Relaxed structures from a DFT study of interstitial Ag in Si3N4 (P31c)

They can include metastable forms and reference structures, such as a clean host or a free molecule. Learned potentials proposed many of the starting structures, and made any amorphous part.

A periodic cell (AgN48Si36, charge -3), relaxed in r2SCAN:
85
Lattice="3.8763 -6.7139 5.6197 -7.7525 0 5.6197 -3.8763 -6.7139 -5.6197" pbc="T T T"
N -3.891 -6.729 -3.934
N -2.684 -8.883 -2.582
N -6.387 -6.643 -2.608
N -2.624 -4.636 -2.573
N -5.041 -9.338 -1.253
N -1.143 -2.673 -1.258
N -8.707 -6.487 -1.161
N -1.027 -6.414 -1.243
Si -5.547 -6.147 -1.184
N -5.576 -4.404 -1.23
Si -3.572 -8.436 -1.146
N -3.899 -6.721 -1.145
Si -2.579 -5.607 -1.136
N -2.041 -11.071 -0.996
Si -5.223 -3.258 0.011
Si -2.3 -2.878 0.022
Si -1.456 -9.989 0.135
Si -6.157 -9.687 0.058
Si -7.93 -7.33 0.067
Si -0.255 -7.266 0.071
N -6.317 -6.736 0.247
N -2.665 -4.577 0.24
N -2.634 -8.732 0.269
N -5.372 -9.005 1.47
N -5.022 -4.073 1.535
N -1.148 -10.791 1.642
Si -5.462 -7.3 1.635
N -8.793 -7.044 1.578
N -1.062 -6.97 1.575
N -1.694 -2.321 1.563
Si -1.675 -0.556 1.634
Si 0.292 -11.747 1.669
Si -10.346 -7.878 1.652
Si -2.576 -7.794 1.706
N -3.871 -6.664 1.695
Si -3.547 -4.98 1.688
N -3.867 -11.118 2.529
N -7.757 -4.494 2.486
N 0.013 -4.5 2.564
Si -4.275 -12.775 2.828
Si -5.371 -10.184 2.82
Si -7.975 -6.172 2.835
Si -6.187 -3.818 2.779
Si -9.111 -3.467 2.828
Si -1.315 -3.459 2.847
Si -2.324 -10.521 2.874
Si -0.234 -6.165 2.871
Si 1.703 -3.942 2.867
N -6.136 -11.78 2.979
Ag -7.735 -9.214 3.017
N 1.351 -6.814 3.048
N -6.331 -6.72 3.027
N -6.553 -2.148 3.028
N -2.645 -8.818 3.082
N -2.626 -4.595 3.075
Si 2.354 -6.003 4.278
N -5.562 -4.416 4.266
N -5.045 -9.363 4.393
N -1.053 -6.421 4.387
Si -6.363 -12.435 4.537
Si -3.581 -8.422 4.487
N -3.891 -6.721 4.484
Si -5.511 -6.142 4.472
Si -7.442 -1.726 4.463
Si -2.572 -5.569 4.563
N 0.006 -8.959 5.298
N -3.856 -2.287 5.384
N -7.809 -8.971 5.481
Si -0.169 -7.251 5.627
Si -5.241 -3.321 5.579
Si -6.204 -9.633 5.652
N -6.578 -11.322 5.846
N -6.352 -6.801 5.819
N 1.483 -6.773 5.773
N -6.491 -2.12 5.825
N -2.642 -8.847 5.863
N -2.692 -4.599 5.933
N -5.321 -4.308 6.918
N -5.586 -9.076 7.178
N -1.001 -7.079 7.152
Si -2.579 -7.804 7.266
Si -5.534 -7.328 7.275
N -3.93 -6.77 7.293
Si -3.883 -4.992 7.739
N -3.841 -6.771 10.17

A periodic cell (AgN48Si36, charge -3, atomic moments summing to 1 μB), relaxed in r2SCAN:
85
Lattice="3.8763 -6.7139 5.6197 -7.7525 0 5.6197 -3.8763 -6.7139 -5.6197" pbc="T T T"
N -4.053 -6.789 -4.157
Si -3.388 -5.165 -3.903
N -2.772 -8.916 -2.643
N -6.36 -6.744 -2.629
N -2.861 -4.213 -2.464
Si -2.482 -5.654 -1.434
N -1.701 -11.131 -1.298
N -5.067 -9.367 -1.304
N -8.773 -6.395 -1.273
N -5.629 -4.454 -1.287
N -1.192 -2.54 -1.285
Si -3.587 -8.438 -1.207
N -3.875 -6.744 -1.223
N -0.853 -6.267 -1.165
Si -5.504 -6.201 -1.213
Si -2.357 -2.965 -0.069
Si -1.341 -10.042 0.022
Si -6.223 -9.57 -0.026
Si -0.182 -7.22 0.016
Si -5.254 -3.329 -0.024
N -2.688 -4.644 0.135
N -2.629 -8.866 0.182
Si -8.057 -7.203 0.246
N -6.259 -6.854 0.15
N -1.136 -10.866 1.515
N -5.524 -9.047 1.514
N -5.051 -4.126 1.514
N -1.804 -2.374 1.497
Si -2.545 -7.878 1.607
Si -10.301 -7.738 1.626
Si -5.477 -7.28 1.605
N -0.994 -7.102 1.557
N -3.833 -6.749 1.613
Si -3.55 -5.043 1.56
Si -1.722 -0.636 1.576
N -9.813 -6.256 2.414
N -3.866 -11.231 2.458
N -0.049 -4.53 2.478
N -7.803 -4.416 2.498
Si -8.07 -6.178 2.635
Si -4.107 -12.918 2.825
Si -2.276 -10.588 2.77
Si -5.188 -10.188 2.779
Si -0.23 -6.208 2.811
Si -6.216 -3.853 2.801
Si 1.512 -3.864 2.784
Si -1.389 -3.459 2.772
Si -9.164 -3.382 2.828
Ag -7.892 -8.753 2.87
N -6.51 -11.309 2.997
N -2.675 -8.889 3.002
N 1.428 -6.697 3.002
N -6.251 -6.574 2.956
N -2.657 -4.631 2.99
N -6.534 -2.139 3.027
N -5.034 -9.356 4.317
N -1.063 -6.435 4.324
N -5.551 -4.39 4.334
Si -6.418 -12.32 4.447
Si -3.561 -8.433 4.426
N -3.873 -6.732 4.444
Si 2.244 -6.159 4.446
Si -5.504 -6.114 4.415
Si -2.581 -5.596 4.42
Si -7.442 -1.71 4.46
N -7.744 -8.953 5.296
N -0.054 -8.984 5.281
N -3.917 -2.226 5.338
Si -6.163 -9.627 5.624
Si -0.27 -7.307 5.594
Si -5.269 -3.256 5.617
N -6.547 -11.291 5.81
N -2.645 -8.853 5.82
N -6.278 -6.751 5.818
N 1.34 -6.754 5.78
N -2.682 -4.576 5.807
N -6.611 -2.216 5.851
N -5.534 -9 7.114
N -1.046 -7.042 7.138
N -5.071 -4.16 7.135
Si -5.485 -7.29 7.239
N -3.858 -6.726 7.243
Si -3.564 -5.032 7.23
Si -2.564 -7.869 7.256
N -3.872 -6.714 10.016

A periodic cell (AgN48Si36, charge -3), relaxed in r2SCAN:
85
Lattice="3.8763 -6.7139 5.6197 -7.7525 0 5.6197 -3.8763 -6.7139 -5.6197" pbc="T T T"
N -3.931 -6.639 -3.973
Si -2.452 -7.563 -3.388
N -3.367 -8.969 -2.664
N -6.362 -6.695 -2.601
N -2.648 -4.538 -2.64
Si -2.53 -5.873 -1.455
N -8.804 -6.384 -1.314
N -5.633 -4.387 -1.28
N -1.15 -2.601 -1.275
N -1.731 -11.102 -1.247
N -5.176 -9.372 -1.166
Si -5.579 -6.12 -1.158
Si -3.755 -8.418 -1.093
N -4.02 -6.726 -1.036
Si -1.371 -9.952 -0.008
Si -8.053 -7.215 0.027
Si -5.209 -3.28 -0.011
Si -2.314 -2.966 -0.034
Si -6.282 -9.61 0.062
Si -0.163 -7.17 0.054
N -2.705 -4.642 0.096
N -2.644 -8.782 0.188
N -6.386 -6.714 0.23
N -8.81 -6.685 1.447
N -1.187 -10.749 1.533
N -4.996 -4.067 1.532
N -1.776 -2.318 1.497
Si 0.284 -11.692 1.616
N -5.59 -8.999 1.567
Si -2.552 -7.807 1.631
Si -5.493 -7.243 1.62
N -1.01 -7.028 1.567
Si -3.482 -4.989 1.586
Si -1.621 -0.588 1.624
N -3.862 -6.695 1.665
N -3.896 -11.183 2.477
N 0.061 -4.527 2.488
N -7.698 -4.385 2.494
Si -4.108 -12.881 2.787
Si -2.326 -10.52 2.802
Si -5.236 -10.151 2.814
Si -0.197 -6.156 2.827
Si -7.929 -6.063 2.813
Si -6.132 -3.771 2.823
Si 1.615 -3.664 2.795
Si -9.092 -3.429 2.833
Si -1.156 -3.327 2.802
N -6.53 -11.307 2.996
Ag -8.031 -8.841 2.995
N -2.692 -8.834 3.014
N -6.282 -6.639 3.018
N -2.545 -4.58 2.978
N 1.431 -6.743 3.052
N -6.498 -2.094 3.063
N -1.021 -6.405 4.349
N -5.533 -4.369 4.339
Si -6.463 -12.295 4.442
N -5.038 -9.326 4.351
Si -2.533 -5.542 4.405
Si -3.557 -8.39 4.453
N -3.847 -6.688 4.457
N -8.543 -6.162 4.465
Si -5.473 -6.091 4.466
Si 2.232 -6.118 4.46
Si -7.413 -1.693 4.538
N -0.004 -8.958 5.252
N -7.739 -8.896 5.427
N -3.947 -2.209 5.42
Si -0.211 -7.279 5.603
Si -6.167 -9.577 5.657
Si -5.321 -3.243 5.676
N -6.595 -11.242 5.789
N -2.625 -8.829 5.833
N -6.248 -6.768 5.847
N 1.401 -6.714 5.839
N -2.683 -4.591 5.844
N -6.52 -2.073 5.906
N -1.022 -7.028 7.132
N -5.129 -4.297 7.057
N -5.516 -9.023 7.162
Si -3.604 -5.051 7.227
Si -2.539 -7.85 7.274
Si -5.473 -7.298 7.293
N -3.846 -6.746 7.285
N -3.891 -6.695 10.073

A periodic cell (AgN48Si36, charge -5), relaxed in r2SCAN:
85
Lattice="3.8763 -6.7139 5.6197 -7.7525 0 5.6197 -3.8763 -6.7139 -5.6197" pbc="T T T"
N -4.032 -6.795 -4.19
Si -3.363 -5.195 -3.889
N -2.919 -8.916 -2.686
N -6.351 -6.728 -2.647
N -2.885 -4.182 -2.468
Si -2.463 -5.654 -1.454
N -1.697 -11.128 -1.303
N -5.097 -9.36 -1.281
N -8.76 -6.39 -1.305
N -5.643 -4.453 -1.287
N -1.234 -2.501 -1.301
Si -3.62 -8.421 -1.22
N -3.881 -6.725 -1.215
Si -5.519 -6.214 -1.199
N -0.844 -6.244 -1.133
Si -2.361 -2.959 -0.069
Si -1.338 -10.038 0.021
Si -6.263 -9.526 -0.01
Si -0.173 -7.218 0.01
Si -5.253 -3.336 -0.023
N -6.249 -6.899 0.137
N -2.691 -4.632 0.139
N -2.624 -8.853 0.161
Si -8.194 -7.177 0.402
N -1.15 -10.875 1.506
N -5.487 -9.051 1.51
N -5.047 -4.121 1.515
N -1.815 -2.366 1.494
Si -2.538 -7.877 1.597
Si -10.192 -7.725 1.561
Si -5.477 -7.28 1.593
N -0.982 -7.106 1.565
N -3.815 -6.744 1.611
Si -3.538 -5.037 1.566
Si -1.692 -0.627 1.569
N -3.873 -11.22 2.446
N -9.833 -6.239 2.48
N -0.032 -4.537 2.494
N -7.81 -4.402 2.546
Si -8.062 -6.205 2.555
Si -4.103 -12.912 2.823
Si -2.28 -10.596 2.76
Si -5.208 -10.188 2.776
Si -0.222 -6.205 2.809
Si -6.216 -3.872 2.816
Si 1.526 -3.818 2.77
Si -9.176 -3.38 2.84
Si -1.345 -3.431 2.779
Ag -7.936 -8.736 2.859
N -6.186 -6.543 2.949
N -6.524 -11.31 3.004
N -2.666 -8.89 2.998
N 1.434 -6.706 2.999
N -2.633 -4.621 2.987
N -6.53 -2.147 3.022
N -5.026 -9.362 4.322
N -1.052 -6.427 4.325
N -5.503 -4.396 4.325
Si -3.553 -8.434 4.423
Si 2.258 -6.16 4.439
Si -5.477 -6.112 4.405
Si -2.57 -5.575 4.423
Si -6.394 -12.347 4.458
N -3.842 -6.734 4.453
Si -7.448 -1.74 4.467
N -0.061 -8.979 5.278
N -7.733 -8.959 5.354
N -3.959 -2.212 5.37
Si -6.159 -9.637 5.634
Si -0.266 -7.303 5.591
Si -5.295 -3.265 5.626
N -6.533 -11.302 5.818
N -2.644 -8.859 5.821
N -6.257 -6.764 5.808
N 1.344 -6.755 5.773
N -2.68 -4.564 5.813
N -6.712 -2.37 5.829
N -5.513 -9.001 7.113
N -1.04 -7.043 7.128
N -5.104 -4.232 7.11
Si -5.471 -7.291 7.234
N -3.844 -6.729 7.245
Si -3.569 -5.026 7.229
Si -2.555 -7.873 7.261
N -3.864 -6.726 10.009

A periodic cell (AgN48Si36, charge -4, atomic moments summing to 0.5 μB), relaxed in r2SCAN:
85
Lattice="3.8763 -6.7139 5.6197 -7.7525 0 5.6197 -3.8763 -6.7139 -5.6197" pbc="T T T"
N -4.039 -6.782 -4.186
Si -3.377 -5.171 -3.892
N -2.783 -8.898 -2.673
N -6.353 -6.736 -2.642
N -2.879 -4.191 -2.459
Si -2.486 -5.653 -1.439
N -1.696 -11.127 -1.301
N -5.077 -9.356 -1.308
N -8.758 -6.388 -1.304
N -5.642 -4.455 -1.287
N -1.218 -2.525 -1.301
Si -3.587 -8.426 -1.232
N -3.895 -6.737 -1.214
Si -5.531 -6.209 -1.196
N -0.853 -6.248 -1.124
Si -2.361 -2.962 -0.074
Si -1.338 -10.039 0.022
Si -6.24 -9.548 -0.025
Si -0.174 -7.222 0.025
Si -5.255 -3.334 -0.026
N -2.698 -4.637 0.136
N -2.625 -8.858 0.167
N -6.309 -6.853 0.16
Si -8.18 -7.22 0.298
N -1.137 -10.865 1.514
N -5.51 -9.042 1.506
Si -10.231 -7.692 1.533
N -5.049 -4.125 1.511
N -1.81 -2.37 1.494
Si -2.549 -7.875 1.598
Si -5.502 -7.27 1.605
N -0.989 -7.104 1.567
N -3.838 -6.75 1.607
Si -3.553 -5.046 1.562
Si -1.7 -0.63 1.569
N -3.866 -11.223 2.438
N -9.829 -6.241 2.471
N -0.045 -4.528 2.485
N -7.808 -4.43 2.52
Si -8.066 -6.217 2.679
Si -4.1 -12.912 2.811
Si -2.277 -10.588 2.765
Si -5.192 -10.184 2.772
Si -0.223 -6.205 2.814
Si -6.215 -3.883 2.809
Si 1.513 -3.842 2.778
Si -1.384 -3.452 2.769
Si -9.167 -3.39 2.828
Ag -7.889 -8.746 2.852
N -6.512 -11.306 3.002
N -2.671 -8.886 2.997
N 1.433 -6.7 3.002
N -6.198 -6.523 2.967
N -2.65 -4.632 2.988
N -6.534 -2.157 3.021
N -5.027 -9.355 4.314
N -1.051 -6.428 4.329
N -5.52 -4.395 4.335
Si -3.552 -8.434 4.424
Si 2.256 -6.159 4.443
Si -5.474 -6.11 4.425
Si -2.569 -5.588 4.425
Si -6.402 -12.339 4.457
N -3.847 -6.735 4.459
Si -7.447 -1.738 4.46
N -7.737 -8.955 5.315
N -0.059 -8.983 5.279
N -3.946 -2.23 5.357
Si -6.158 -9.632 5.623
Si -0.263 -7.306 5.592
Si -5.293 -3.269 5.623
N -6.535 -11.295 5.814
N -2.644 -8.858 5.821
N -6.263 -6.759 5.82
N 1.346 -6.753 5.776
N -2.675 -4.568 5.811
N -6.685 -2.325 5.845
N -5.518 -9.005 7.108
N -1.043 -7.045 7.13
N -5.074 -4.179 7.137
Si -5.474 -7.295 7.242
N -3.848 -6.728 7.246
Si -3.56 -5.03 7.234
Si -2.559 -7.877 7.261
N -3.863 -6.728 10.007

A periodic cell (AgN96Si72, charge +1), relaxed in r2SCAN:
169
Lattice="0 13.4278 0 11.6288 6.7139 0 -3.8763 6.7139 -11.2395" pbc="T T T"
Si -2.281 10.524 -11.217
Si 6.378 16.854 -11.217
Si 7.531 19.618 -11.217
N -2.674 8.848 -11.027
N 1.246 11.314 -11.022
N -2.45 13.402 -11.027
N 5.299 13.406 -11.022
N 1.206 15.563 -11.022
N -2.63 18.029 -11.022
N 5.123 18.033 -11.027
N 1.424 20.119 -11.023
N 5.084 22.277 -11.022
N 2.717 9.333 -9.708
N -1.695 11.114 -9.697
N 2.849 13.122 -9.708
N -1.162 16.044 -9.709
N 6.596 16.052 -9.697
N 2.192 17.827 -9.71
N -1.029 19.84 -9.71
N 6.727 19.831 -9.697
N 6.064 24.541 -9.708
Si 1.318 12.306 -9.596
Si 6.122 12.847 -9.596
Si -1.628 12.851 -9.593
N -0.001 13.427 -9.596
N 7.753 13.428 -9.595
Si 0.312 15.13 -9.599
Si 8.067 15.126 -9.593
Si -2.558 19.02 -9.599
Si 5.19 19.02 -9.593
Si 2.246 19.561 -9.599
N 3.877 20.141 -9.596
Si 4.189 21.844 -9.596
N -0.001 8.954 -8.743
N 3.878 15.666 -8.743
N 7.752 22.378 -8.743
Si -0.22 7.267 -8.435
Si 1.572 9.607 -8.433
Si -1.35 9.985 -8.42
Si 3.658 13.977 -8.433
Si -2.306 16.318 -8.434
Si 5.446 16.319 -8.42
Si 2.527 16.699 -8.434
Si 7.533 20.694 -8.42
Si 6.4 23.413 -8.433
N -2.631 8.827 -8.211
N 1.205 11.293 -8.213
N -2.452 13.45 -8.212
N 5.302 13.452 -8.213
N 1.244 15.544 -8.214
N -2.665 18.006 -8.213
N 5.084 18.007 -8.211
N 1.421 20.161 -8.214
N 5.124 22.252 -8.213
N -1.029 7.021 -6.899
N 2.187 9.028 -6.901
N -1.16 10.81 -6.894
N 6.593 10.808 -6.902
N 2.849 13.734 -6.902
N -1.689 15.741 -6.899
N 6.065 15.742 -6.894
N 2.718 17.523 -6.899
N 6.724 20.446 -6.895
Si 2.249 7.297 -6.798
Si 0.314 11.725 -6.786
Si 8.061 11.727 -6.797
N 0.001 13.427 -6.785
N 7.751 13.427 -6.785
Si -1.628 14.005 -6.789
Si 6.12 14.007 -6.786
Si 1.319 14.545 -6.797
Si 9.066 14.55 -6.788
Si 4.191 18.443 -6.789
N 3.876 20.143 -6.785
Si 5.194 21.265 -6.786
N 3.876 11.19 -5.934
N 0 17.904 -5.924
N 7.752 17.904 -5.935
Si -0.218 6.169 -5.635
Si 2.526 10.154 -5.626
Si 5.449 10.538 -5.626
Si 3.654 12.877 -5.626
Si -1.357 16.868 -5.634
Si 6.402 16.87 -5.621
Si 1.575 17.246 -5.635
Si 9.323 17.251 -5.621
Si 7.532 19.59 -5.621
N 1.423 6.692 -5.408
N 5.086 8.851 -5.402
N 1.246 11.311 -5.402
N 8.998 11.314 -5.408
N 5.296 13.407 -5.402
N 1.208 15.562 -5.408
N 8.967 15.561 -5.402
N 5.117 18.023 -5.403
N 9.174 20.127 -5.403
N -1.156 2.626 -4.078
N -1.024 6.402 -4.078
N 2.716 9.332 -4.091
N 6.065 11.114 -4.091
N 2.847 13.124 -4.091
N 6.602 16.053 -4.087
N 2.18 17.828 -4.078
N 9.93 17.833 -4.087
N 6.725 19.825 -4.088
Si 2.262 6.155 -3.993
N 3.883 6.716 -3.979
Si 4.192 8.42 -3.981
Si 1.32 12.301 -3.981
Si 9.043 12.309 -3.993
Si 6.117 12.848 -3.981
N -0.002 13.421 -3.979
N 7.747 13.432 -3.979
Si 0.324 15.105 -3.993
Si 8.069 15.133 -3.982
Si 5.195 19.015 -3.982
Si 9.993 19.563 -3.982
N 7.727 8.941 -3.134
N 0.003 8.98 -3.134
N 3.899 15.65 -3.134
Si -0.228 7.317 -2.812
Si 7.522 7.251 -2.811
Si 1.582 9.618 -2.812
Si 9.282 9.572 -2.812
Si 6.384 9.989 -2.812
Si 3.663 13.963 -2.813
Si 5.465 16.317 -2.81
Si 2.574 16.681 -2.812
Si 10.271 16.715 -2.811
Ag 0.001 4.475 -2.642
N 1.418 6.749 -2.604
N 5.112 8.83 -2.59
N 1.215 11.3 -2.59
N 8.952 11.282 -2.604
N 5.302 13.44 -2.59
N 1.26 15.539 -2.604
N 9.009 15.535 -2.597
N 5.074 18.001 -2.597
N 9.176 20.176 -2.598
N 2.724 4.081 -1.273
N 6.72 7.015 -1.279
N 2.183 9.031 -1.279
N 9.924 9.029 -1.273
N 6.593 10.803 -1.279
N 2.853 13.736 -1.279
N 10.609 13.746 -1.273
N 6.07 15.74 -1.279
N 10.468 17.528 -1.279
Si 4.196 5.015 -1.166
N 3.873 6.713 -1.168
Si 2.251 7.302 -1.167
Si 9.998 7.286 -1.166
Si 5.192 7.837 -1.167
Si 0.315 11.727 -1.167
Si 8.055 11.726 -1.167
N 0.001 13.43 -1.169
N 7.754 13.426 -1.168
Si 6.122 14.005 -1.167
Si 1.322 14.541 -1.167
Si 9.063 14.554 -1.166
N 0 4.476 -0.314
N 3.876 11.19 -0.313
N 7.753 17.904 -0.314
Si 7.53 6.162 0.001
Si 2.525 10.157 0.001
Si 5.446 10.536 0.001
Si 3.658 12.877 0
Si 6.403 16.868 0.001
Si 9.325 17.253 0.001

A periodic cell (AgN96Si72, charge -1), relaxed in r2SCAN:
169
Lattice="0 13.4278 0 11.6288 6.7139 0 -3.8763 6.7139 -11.2395" pbc="T T T"
Si 3.658 12.88 -11.236
Si -1.339 16.874 -11.224
Si 1.578 17.252 -11.236
Si 7.536 19.586 -11.224
Si 5.446 23.974 -11.227
N -2.665 8.851 -11.026
N 1.249 11.308 -11.018
N -2.448 13.407 -11.02
N 5.301 13.41 -11.02
N 1.218 15.563 -11.018
N -2.629 18.024 -11.023
N 5.125 18.031 -11.021
N 1.427 20.12 -11.026
N 5.09 22.282 -11.026
N 2.721 9.328 -9.719
N -1.682 11.117 -9.71
N 2.845 13.123 -9.708
N 6.583 16.044 -9.719
N -1.15 16.052 -9.696
N 2.189 17.833 -9.706
N -1.025 19.84 -9.743
N 6.732 19.827 -9.693
N 6.065 24.546 -9.7
Si 1.32 12.3 -9.596
Si -1.624 12.852 -9.592
Si 6.121 12.854 -9.59
N 0.007 13.427 -9.589
N 7.753 13.433 -9.594
Si 0.321 15.131 -9.593
Si 8.06 15.137 -9.608
Si -2.551 19.025 -9.593
Si 5.194 19.019 -9.592
Si 2.241 19.569 -9.594
N 3.877 20.142 -9.598
Si 4.198 21.843 -9.597
N 3.872 15.67 -8.757
N 7.762 22.373 -8.75
N -0.004 8.945 -8.71
Si -0.254 7.24 -8.421
Si 1.59 9.587 -8.427
Si -1.355 9.995 -8.426
Si 3.641 13.988 -8.431
Si -2.302 16.32 -8.423
Si 5.443 16.317 -8.438
Si 2.529 16.711 -8.423
Si 7.541 20.694 -8.426
Si 6.42 23.417 -8.429
N -2.659 8.862 -8.223
N 1.214 11.284 -8.213
N -2.44 13.468 -8.21
N 5.279 13.451 -8.214
N 1.251 15.552 -8.215
N -2.706 17.991 -8.233
N 5.091 18.002 -8.212
N 1.416 20.177 -8.213
N 5.15 22.25 -8.226
N -1.236 6.797 -7.062
N 2.374 9.028 -6.967
N 6.593 10.8 -6.894
N -1.197 10.895 -6.928
N 2.847 13.751 -6.89
N 6.041 15.744 -6.901
N -1.678 15.769 -6.888
N 2.731 17.516 -6.896
N 6.748 20.459 -6.89
Si 2.288 7.28 -6.795
Si 8.067 11.731 -6.788
Si 0.315 11.763 -6.808
N 7.692 13.418 -6.792
N 0.013 13.46 -6.784
Si -1.619 14.035 -6.782
Si 6.088 14.01 -6.783
Si 9.016 14.514 -6.843
Si 1.323 14.592 -6.774
Si 4.198 18.436 -6.781
N 3.924 20.135 -6.812
Si 5.21 21.268 -6.794
N 3.879 11.196 -5.918
N 7.752 17.906 -5.929
N -0.011 18.013 -5.9
Si -0.184 6.419 -5.627
Si 2.535 10.138 -5.628
Si 5.45 10.536 -5.619
Si 3.646 12.879 -5.615
Si -1.32 16.937 -5.624
Si 6.407 16.86 -5.621
Si 9.319 17.237 -5.629
Si 1.549 17.355 -5.612
Si 7.547 19.593 -5.62
N 1.619 6.472 -5.452
Ag 0.034 8.914 -5.474
N 8.871 15.551 -5.455
N 5.093 8.848 -5.401
N 1.26 11.341 -5.422
N 8.972 11.311 -5.393
N 5.281 13.413 -5.391
N 1.193 15.625 -5.412
N 5.134 18.024 -5.396
N 9.188 20.124 -5.402
N -1.156 2.643 -4.092
N 2.732 9.339 -4.069
N 6.064 11.111 -4.085
N 2.845 13.13 -4.084
N 6.586 16.047 -4.082
N 9.941 17.817 -4.084
N 6.749 19.827 -4.083
Si 2.308 6.089 -3.956
N -1.028 6.393 -4.036
Si 4.206 8.411 -3.973
Si 1.318 12.317 -3.976
Si 9.08 12.305 -3.979
Si 6.123 12.844 -3.98
N 0.006 13.443 -3.98
N 7.749 13.422 -3.973
Si 8.054 15.119 -3.989
Si 0.315 15.157 -3.991
N 2.216 17.795 -4.045
Si 5.221 19.012 -3.971
Si 10.009 19.563 -3.981
N 3.923 6.71 -3.941
N 7.76 8.949 -3.122
N 3.887 15.655 -3.107
N 0.007 8.963 -2.933
Si -0.214 7.243 -2.778
Si 7.542 7.264 -2.808
Si 1.6 9.611 -2.769
Si 9.33 9.61 -2.818
Si 6.412 9.988 -2.808
Si 3.664 13.972 -2.809
Si 5.453 16.314 -2.804
Si 2.533 16.676 -2.793
Si 10.263 16.711 -2.773
N 1.449 6.746 -2.6
N 5.135 8.829 -2.586
N 1.208 11.298 -2.592
N 8.95 11.288 -2.59
N 5.303 13.439 -2.589
N 1.247 15.53 -2.591
N 8.995 15.537 -2.6
N 5.101 18 -2.583
N 9.185 20.163 -2.594
N 2.73 4.084 -1.267
N 6.733 7.019 -1.276
N 2.235 9.028 -1.256
N 9.943 9.029 -1.282
N 6.598 10.807 -1.273
N 2.849 13.728 -1.285
N 10.596 13.713 -1.253
N 6.074 15.737 -1.276
N 10.45 17.561 -1.265
Si 4.199 5.007 -1.164
N 3.887 6.708 -1.152
Si 2.26 7.292 -1.163
Si 10.002 7.295 -1.167
Si 5.201 7.836 -1.164
Si 0.314 11.732 -1.162
Si 8.069 11.726 -1.168
N 0.003 13.431 -1.161
N 7.756 13.428 -1.164
Si 6.127 14.003 -1.169
Si 1.32 14.547 -1.168
Si 9.073 14.547 -1.168
N 0.006 4.474 -0.306
N 3.885 11.188 -0.316
N 7.752 17.906 -0.307
Si 1.58 3.823 0.001
Si 10.277 10.157 -0.006
Si 3.662 12.876 -0.014
Si 6.405 16.866 -0.002
